Relaxed structures: CdP2

In CdP2, every P atom was replaced by As or Sb. Each began in the structure of CdP2, and the atoms and the lattice relaxed within its symmetry.

CdP2 (P43212), relaxed in LDA (VASP):
{"group": "P4_32_12", "cell": {"a": 5.231, "c": 19.553}, "sites": [["Cd", "8b", 0.1253, 0.3466, 0.2017], ["P", "8b", 0.0192, 0.0225, 0.3743], ["P", "8b", 0.1906, 0.7136, 0.4358]]}

CdP2 (P43212), relaxed in r2SCAN-L (VASP):
{"group": "P4_32_12", "cell": {"a": 5.322, "c": 19.92}, "sites": [["Cd", "8b", 0.1261, 0.3479, 0.202], ["P", "8b", 0.0205, 0.0234, 0.626], ["P", "8b", 0.1932, 0.7154, 0.4343]]}

CdP2 (P43212), relaxed in r2SCAN+D3(BJ) (our DFT code):
{"group": "P4_32_12", "cell": {"a": 5.281, "c": 19.754}, "sites": [["Cd", "8b", 0.1251, 0.3482, 0.2019], ["P", "8b", 0.0211, 0.0217, 0.626], ["P", "8b", 0.1929, 0.7157, 0.4349]]}

CdP2 (P43212), relaxed in HSE06 (our DFT code):
{"group": "P4_32_12", "cell": {"a": 5.321, "c": 19.866}, "sites": [["Cd", "8b", 0.1294, 0.3462, 0.2014], ["P", "8b", 0.0179, 0.0242, 0.6258], ["P", "8b", 0.1919, 0.7118, 0.4345]]}

CdP2 (P43212), relaxed in HSE12+SOC (our DFT code):
{"group": "P4_32_12", "cell": {"a": 5.311, "c": 19.832}, "sites": [["Cd", "8b", 0.13, 0.3459, 0.2014], ["P", "8b", 0.0174, 0.0243, 0.6258], ["P", "8b", 0.1918, 0.7114, 0.4345]]}

CdAs2 (P43212), relaxed in r2SCAN (our DFT code):
{"group": "P4_32_12", "cell": {"a": 5.64, "c": 20.718}, "sites": [["As", "8b", 0.0082, 0.024, 0.3733], ["As", "8b", 0.1848, 0.7086, 0.4394], ["Cd", "8b", 0.1285, 0.3552, 0.2007]]}

CdAs2 (P43212), relaxed in PBEsol (our DFT code):
{"group": "P4_32_12", "cell": {"a": 5.598, "c": 20.592}, "sites": [["As", "8b", 0.0055, 0.0262, 0.3734], ["As", "8b", 0.1831, 0.7084, 0.4399], ["Cd", "8b", 0.1275, 0.3541, 0.2009]]}

CdAs2 (P43212), relaxed in r2SCAN-L (VASP):
{"group": "P4_32_12", "cell": {"a": 5.663, "c": 20.856}, "sites": [["As", "8b", 0.0078, 0.0229, 0.3732], ["As", "8b", 0.184, 0.707, 0.4391], ["Cd", "8b", 0.1309, 0.3542, 0.201]]}

CdAs2 (P43212), relaxed in r2SCAN+D3(BJ) (our DFT code):
{"group": "P4_32_12", "cell": {"a": 5.602, "c": 20.605}, "sites": [["As", "8b", 0.007, 0.0251, 0.3732], ["As", "8b", 0.1845, 0.7098, 0.4395], ["Cd", "8b", 0.1274, 0.3555, 0.201]]}

CdAs2 (P43212), relaxed in HSE06 (our DFT code):
{"group": "P4_32_12", "cell": {"a": 5.645, "c": 20.758}, "sites": [["As", "8b", 0.0095, 0.0211, 0.3737], ["As", "8b", 0.1841, 0.7047, 0.439], ["Cd", "8b", 0.1318, 0.3525, 0.2007]]}

CdAs2 (P43212), relaxed in LDA (CP2K):
{"group": "P4_32_12", "cell": {"a": 5.562, "c": 20.453}, "sites": [["As", "8b", 0.0048, 0.0259, 0.3736], ["As", "8b", 0.1821, 0.7068, 0.4404], ["Cd", "8b", 0.128, 0.3528, 0.2008]]}

CdSb2 (P43212), relaxed in PBEsol (our DFT code):
{"group": "P4_32_12", "cell": {"a": 6.157, "c": 22.186}, "sites": [["Cd", "8b", 0.1408, 0.3539, 0.199], ["Sb", "8b", 0.0095, 0.9798, 0.8732], ["Sb", "8b", 0.1704, 0.688, 0.4463]]}

CdSb2 (P43212), relaxed in LDA (VASP):
{"group": "P4_32_12", "cell": {"a": 6.102, "c": 21.953}, "sites": [["Cd", "8b", 0.1395, 0.3525, 0.1988], ["Sb", "8b", 0.0102, 0.978, 0.8732], ["Sb", "8b", 0.1687, 0.6879, 0.4471]]}

CdSb2 (P43212), relaxed in r2SCAN+D3(BJ) (our DFT code):
{"group": "P4_32_12", "cell": {"a": 6.175, "c": 22.217}, "sites": [["Cd", "8b", 0.1403, 0.3556, 0.1989], ["Sb", "8b", 0.0078, 0.9804, 0.873], ["Sb", "8b", 0.1715, 0.6895, 0.4461]]}

CdSb2 (P43212), relaxed in HSE06 (our DFT code):
{"group": "P4_32_12", "cell": {"a": 6.205, "c": 22.427}, "sites": [["Cd", "8b", 0.142, 0.3526, 0.1991], ["Sb", "8b", 0.0065, 0.9819, 0.8736], ["Sb", "8b", 0.1725, 0.6875, 0.445]]}

CdSb2 (P43212), relaxed in HSE12+SOC (our DFT code):
{"group": "P4_32_12", "cell": {"a": 6.192, "c": 22.376}, "sites": [["Cd", "8b", 0.1425, 0.352, 0.1991], ["Sb", "8b", 0.0062, 0.9825, 0.8737], ["Sb", "8b", 0.1724, 0.6868, 0.445]]}
